Relaxed structures from a DFT study of Mg on Al's site in AlSb (F-43m)

They can include metastable forms, forms that only their symmetry keeps from distorting, and reference structures, such as a clean host or a free molecule. Many lattices were held, and may come from another functional.

A supercell with the defect (31 Al, 1 Mg and 32 Sb atoms, charge -1), relaxed in r2SCAN:
64
Lattice="0 12.3673 0 -12.3673 0 0 0 0 12.3673" pbc="T T T"
Al -6.183 0.002 0.001
Al -9.268 3.101 0.03
Al -12.364 6.185 -0.001
Al -6.184 6.185 -0.001
Al -3.097 9.272 0.03
Sb -4.628 1.546 1.546
Sb -1.54 4.624 1.541
Sb -7.719 4.657 1.55
Sb -10.824 7.746 1.545
Sb -4.648 7.714 1.547
Sb -7.74 10.826 1.547
Sb -10.776 1.593 1.589
Sb -1.59 10.781 1.589
Al -9.27 0.033 3.098
Al -12.337 3.098 3.098
Al -6.182 3.089 3.087
Al -9.283 6.192 3.088
Al -3.084 6.176 3.085
Al -6.186 9.279 3.086
Al -0.033 9.271 3.098
Al -3.1 12.337 3.098
Sb -1.541 1.539 4.624
Sb -4.635 4.635 4.635
Sb -7.729 7.73 4.636
Sb -10.824 10.823 4.623
Sb -7.718 1.55 4.655
Sb -10.821 4.653 4.653
Sb -1.55 7.716 4.652
Sb -4.651 10.818 4.655
Al -12.365 -0.001 6.184
Al -6.186 -0.001 6.182
Al -9.283 3.089 6.191
Al -3.086 3.084 6.176
Al -6.181 6.183 6.183
Al -0.002 6.184 6.184
Al -9.28 9.279 6.176
Al -3.085 9.282 6.192
Sb -10.825 1.543 7.746
Sb -4.651 1.544 7.713
Sb -7.729 4.635 7.731
Sb -1.551 4.652 7.716
Sb -10.818 7.714 7.714
Sb -4.636 7.731 7.732
Sb -7.716 10.816 7.714
Sb -1.54 10.825 7.746
Al -3.097 0.031 9.271
Al -6.185 3.086 9.279
Al -0.033 3.099 9.269
Al -9.28 6.177 9.278
Al -3.085 6.192 9.282
Al -12.333 9.269 9.27
Al -6.177 9.281 9.281
Al -9.266 12.338 9.269
Sb -7.74 1.546 10.826
Sb -1.591 1.592 10.781
Sb -10.824 4.624 10.822
Sb -4.651 4.654 10.82
Sb -7.717 7.715 10.817
Sb -1.541 7.745 10.825
Sb -10.774 10.777 10.778
Sb -4.626 10.826 10.826
Al -3.1 3.1 12.339
Al -9.266 9.271 12.339
Mg -12.364 0.001 12.366

A supercell with the defect (107 Al, 1 Mg and 108 Sb atoms, charge -1), relaxed in r2SCAN:
216
Lattice="0 18.5509 0 -18.5509 0 0 0 0 18.5509" pbc="T T T"
Al -12.378 0 0.001
Al -6.174 0 -0.001
Mg 0.001 0.002 -0.002
Al -15.45 3.101 0.032
Al -9.275 3.091 0
Al -12.354 6.198 0.003
Al -6.197 6.198 -0.002
Al 0.001 6.171 -0.002
Al -15.46 9.276 -0.001
Al -9.277 9.278 0.001
Al -3.089 9.276 0
Al -6.196 12.355 0.002
Al 0.002 12.382 0.001
Al -9.275 15.46 0
Al -3.1 15.455 0.031
Sb -10.823 1.545 1.546
Sb -4.624 1.542 1.542
Sb -7.729 4.638 1.547
Sb -1.544 4.62 1.542
Sb -13.893 4.66 1.547
Sb -17.006 7.727 1.544
Sb -4.636 7.728 1.547
Sb -13.914 10.823 1.546
Sb -1.544 10.824 1.545
Sb -17.006 13.932 1.546
Sb -10.822 13.913 1.546
Sb -4.657 13.893 1.544
Sb -13.928 17.01 1.548
Sb -7.727 17.005 1.545
Sb -16.958 1.595 1.592
Sb -10.815 7.742 1.553
Sb -7.735 10.812 1.552
Sb -1.593 16.961 1.592
Al -15.45 0.037 3.102
Al -9.275 0 3.091
Al -18.52 3.1 3.1
Al -12.368 3.094 3.094
Al -6.175 3.083 3.083
Al -15.458 6.185 3.094
Al -9.274 6.184 3.092
Al -3.082 6.173 3.083
Al -12.371 9.28 3.094
Al -6.18 9.272 3.093
Al 0.001 9.276 3.09
Al -15.467 12.377 3.084
Al -9.276 12.369 3.092
Al -3.093 12.368 3.093
Al -12.375 15.467 3.084
Al -6.182 15.458 3.093
Al -0.034 15.453 3.099
Al -3.103 18.518 3.1
Sb -7.729 1.547 4.638
Sb -1.543 1.54 4.621
Sb -10.82 4.64 4.639
Sb -4.635 4.634 4.635
Sb -13.913 7.732 4.64
Sb -7.728 7.728 4.639
Sb -1.546 7.728 4.637
Sb -17.004 10.822 4.637
Sb -10.821 10.822 4.639
Sb -4.638 10.82 4.638
Sb -13.914 13.914 4.636
Sb -7.73 13.912 4.639
Sb -17.006 17.006 4.62
Sb -10.821 17.004 4.638
Sb -13.89 1.547 4.663
Sb -17.006 4.659 4.658
Sb -1.546 13.893 4.659
Sb -4.661 17.006 4.662
Al -12.352 0.002 6.199
Al -6.198 -0.001 6.199
Al 0.002 -0.001 6.171
Al -15.458 3.095 6.184
Al -9.273 3.094 6.182
Al -3.082 3.082 6.173
Al -18.548 6.197 6.197
Al -12.367 6.184 6.184
Al -6.18 6.18 6.18
Al -15.458 9.279 6.182
Al -9.274 9.275 6.183
Al -3.093 9.272 6.18
Al -12.369 12.37 6.181
Al -6.183 12.367 6.183
Al -0.003 12.355 6.196
Al -15.467 15.467 6.173
Al -9.276 15.459 6.183
Al -3.093 15.458 6.184
Sb -17.005 1.544 7.727
Sb -4.636 1.547 7.729
Sb -10.814 1.554 7.741
Sb -13.913 4.641 7.732
Sb -7.728 4.639 7.729
Sb -1.546 4.637 7.729
Sb -17.001 7.74 7.74
Sb -10.821 7.73 7.73
Sb -4.638 7.728 7.728
Sb -13.911 10.822 7.729
Sb -7.729 10.82 7.73
Sb -1.552 10.812 7.737
Sb -17.004 13.913 7.728
Sb -10.821 13.911 7.728
Sb -4.639 13.912 7.731
Sb -13.914 17.003 7.729
Sb -7.738 17 7.742
Sb -1.544 17.006 7.728
Al -15.46 0 9.275
Al -9.278 0 9.276
Al -3.09 0 9.275
Al -12.371 3.095 9.28
Al -6.181 3.093 9.273
Al 0.001 3.09 9.275
Al -15.459 6.183 9.279
Al -9.275 6.183 9.275
Al -3.092 6.183 9.273
Al -12.368 9.275 9.275
Al -6.182 9.275 9.275
Al -0.002 9.276 9.276
Al -15.458 12.368 9.272
Al -9.275 12.367 9.275
Al -3.092 12.369 9.278
Al -12.37 15.456 9.271
Al -6.181 15.457 9.279
Al 0.001 15.46 9.275
Sb -13.914 1.546 10.823
Sb -1.545 1.545 10.824
Sb -7.74 1.551 10.811
Sb -17.005 4.636 10.823
Sb -10.822 4.639 10.823
Sb -4.639 4.639 10.82
Sb -13.912 7.728 10.823
Sb -7.729 7.729 10.821
Sb -1.552 7.74 10.815
Sb -16.999 10.811 10.811
Sb -10.821 10.82 10.821
Sb -4.639 10.822 10.822
Sb -13.912 13.91 10.819
Sb -7.728 13.911 10.822
Sb -1.546 13.914 10.823
Sb -17.006 17.006 10.824
Sb -10.814 16.996 10.811
Sb -4.636 17.004 10.822
Al -6.199 0.001 12.351
Al 0 0 12.379
Al -15.469 3.082 12.378
Al -9.277 3.093 12.369
Al -3.093 3.094 12.367
Al -12.37 6.18 12.371
Al -6.183 6.184 12.367
Al -0.003 6.197 12.354
Al -15.458 9.272 12.368
Al -9.275 9.275 12.367
Al -3.093 9.28 12.371
Al -18.547 12.354 12.353
Al -12.367 12.366 12.367
Al -6.18 12.37 12.37
Al -15.457 15.457 12.367
Al -9.273 15.457 12.368
Al -3.083 15.468 12.377
Al -12.353 18.548 12.353
Sb -17.01 1.542 13.932
Sb -10.822 1.546 13.914
Sb -4.662 1.545 13.889
Sb -13.915 4.633 13.916
Sb -7.731 4.64 13.913
Sb -1.546 4.66 13.893
Sb -17.005 7.728 13.914
Sb -10.822 7.727 13.912
Sb -4.639 7.732 13.913
Sb -13.913 10.819 13.911
Sb -7.728 10.822 13.912
Sb -1.546 10.824 13.915
Sb -17.006 13.893 13.892
Sb -10.82 13.911 13.912
Sb -4.636 13.915 13.916
Sb -13.891 17.005 13.891
Sb -7.729 17.004 13.913
Sb -1.545 17.009 13.931
Al -3.102 0.036 15.45
Al -9.275 0 15.46
Al -12.376 3.083 15.468
Al -6.183 3.094 15.457
Al -0.034 3.1 15.452
Al -15.467 6.173 15.466
Al -9.276 6.184 15.46
Al -3.093 6.185 15.458
Al -12.37 9.271 15.456
Al -6.181 9.279 15.458
Al 0.001 9.276 15.46
Al -15.458 12.367 15.456
Al -9.273 12.369 15.457
Al -3.082 12.379 15.468
Al -18.519 15.453 15.451
Al -12.367 15.457 15.457
Al -6.174 15.468 15.467
Al -15.45 18.518 15.452
Sb -13.929 1.543 17.01
Sb -7.728 1.545 17.005
Sb -1.596 1.594 16.961
Sb -17.007 4.62 17.006
Sb -10.822 4.638 17.005
Sb -4.659 4.66 17.006
Sb -13.914 7.727 17.004
Sb -7.737 7.742 17.003
Sb -1.544 7.727 17.006
Sb -17.006 10.824 17.007
Sb -10.814 10.811 16.997
Sb -4.636 10.823 17.005
Sb -13.894 13.892 17.004
Sb -7.728 13.913 17.004
Sb -1.544 13.932 17.009
Sb -16.957 16.957 16.96
Sb -10.823 17.005 17.006
Sb -4.623 17.01 17.006
Al -3.103 3.101 18.519
Al -12.354 12.354 18.546
Al -15.448 15.453 18.521

A supercell with the defect (31 Al, 1 Mg and 32 Sb atoms, charge -1), relaxed in HSE06 with r2SCAN's correction to the forces for the k-mesh:
64
Lattice="0 12.3073 0 -12.3073 0 0 0 0 12.3073" pbc="T T T"
Al -6.153 0.001 0
Mg -0.001 -0.001 0
Al -9.223 3.084 0.028
Al -12.306 6.155 0
Al -6.154 6.154 0
Al -3.083 9.225 0.028
Sb -4.605 1.537 1.537
Sb -7.679 4.628 1.541
Sb -1.535 4.605 1.536
Sb -10.771 7.704 1.538
Sb -4.628 7.679 1.541
Sb -7.703 10.771 1.536
Sb -10.723 1.584 1.584
Sb -1.586 10.722 1.586
Al -9.224 0.029 3.082
Al -12.278 3.083 3.082
Al -6.148 3.073 3.073
Al -9.234 6.159 3.073
Al -3.07 6.15 3.071
Al -6.158 9.235 3.072
Al -0.027 9.226 3.083
Al -3.083 12.28 3.083
Sb -7.679 1.54 4.628
Sb -1.536 1.536 4.605
Sb -10.768 4.629 4.629
Sb -4.61 4.613 4.613
Sb -7.693 7.693 4.615
Sb -1.54 7.68 4.628
Sb -10.771 10.772 4.605
Sb -4.629 10.766 4.628
Al -3.071 3.072 6.15
Al -9.235 9.235 6.149
Al -6.153 0 6.153
Al 0.001 0.002 6.154
Al -9.234 3.073 6.157
Al -6.15 6.154 6.155
Al 0 6.154 6.154
Al -3.071 9.237 6.158
Sb -10.771 1.538 7.703
Sb -4.628 1.54 7.679
Sb -7.693 4.613 7.694
Sb -1.541 4.628 7.68
Sb -10.768 7.679 7.679
Sb -4.612 7.696 7.696
Sb -7.679 10.767 7.679
Sb -1.535 10.772 7.703
Al -3.082 0.029 9.224
Al -6.157 3.072 9.235
Al -0.027 3.085 9.225
Al -9.234 6.15 9.234
Al -3.072 6.159 9.236
Al -12.279 9.225 9.224
Al -6.149 9.237 9.236
Al -9.224 12.28 9.223
Sb -1.585 1.586 10.723
Sb -10.722 10.724 10.723
Sb -7.702 1.536 10.771
Sb -10.77 4.605 10.772
Sb -4.629 4.628 10.768
Sb -7.68 7.679 10.768
Sb -1.536 7.703 10.772
Sb -4.605 10.772 10.772
Al -3.083 3.084 12.279
Al -9.224 9.225 12.279

A supercell with the defect (31 Al, 1 Mg and 32 Sb atoms, charge -1), relaxed in PBEsol with r2SCAN's correction to the forces for the k-mesh:
64
Lattice="0 12.3379 0 -12.3379 0 0 0 0 12.3379" pbc="T T T"
Al -6.168 0.002 0.005
Al -9.244 3.09 0.029
Al -6.172 6.171 0
Al -3.089 9.25 0.032
Sb -4.616 1.546 1.543
Sb -7.702 4.644 1.547
Sb -1.534 4.613 1.535
Sb -10.799 7.732 1.541
Sb -4.636 7.694 1.543
Sb -7.721 10.797 1.543
Sb -10.751 1.585 1.585
Sb -1.584 10.762 1.583
Al -9.247 0.028 3.092
Al -12.307 3.091 3.09
Al -6.169 3.082 3.081
Al -9.262 6.179 3.08
Al -3.076 6.16 3.076
Al -6.171 9.253 3.079
Al -0.035 9.25 3.09
Al -3.094 12.311 3.092
Sb -7.701 1.545 4.643
Sb -1.535 1.535 4.613
Sb -10.797 4.644 4.64
Sb -4.619 4.62 4.624
Sb -7.706 7.704 4.628
Sb -1.548 7.699 4.64
Sb -10.797 10.793 4.613
Sb -4.64 10.79 4.641
Al -9.262 3.081 6.174
Al -3.075 3.075 6.163
Al -6.16 6.164 6.173
Al -0.004 6.171 6.169
Al -9.257 9.252 6.16
Al -3.076 9.262 6.177
Al -12.332 12.336 6.169
Al -6.171 12.335 6.166
Sb -10.801 1.543 7.727
Sb -4.641 1.539 7.694
Sb -7.709 4.618 7.713
Sb -1.55 4.645 7.7
Sb -10.793 7.694 7.697
Sb -4.625 7.721 7.717
Sb -7.699 10.789 7.694
Sb -1.535 10.801 7.727
Al -3.092 0.029 9.247
Al -0.034 3.095 9.247
Al -12.303 9.248 9.247
Al -9.244 12.31 9.243
Al -6.17 3.075 9.26
Al -9.257 6.158 9.255
Al -3.08 6.182 9.261
Al -6.167 9.262 9.263
Sb -7.721 1.537 10.8
Sb -1.591 1.589 10.753
Sb -10.797 4.61 10.797
Sb -4.642 4.645 10.793
Sb -7.702 7.695 10.792
Sb -1.537 7.729 10.801
Sb -10.751 10.758 10.753
Sb -4.615 10.8 10.804
Mg 0.001 0.007 12.333
Al -3.094 3.096 12.308
Al -12.332 6.172 12.336
Al -9.245 9.251 12.307
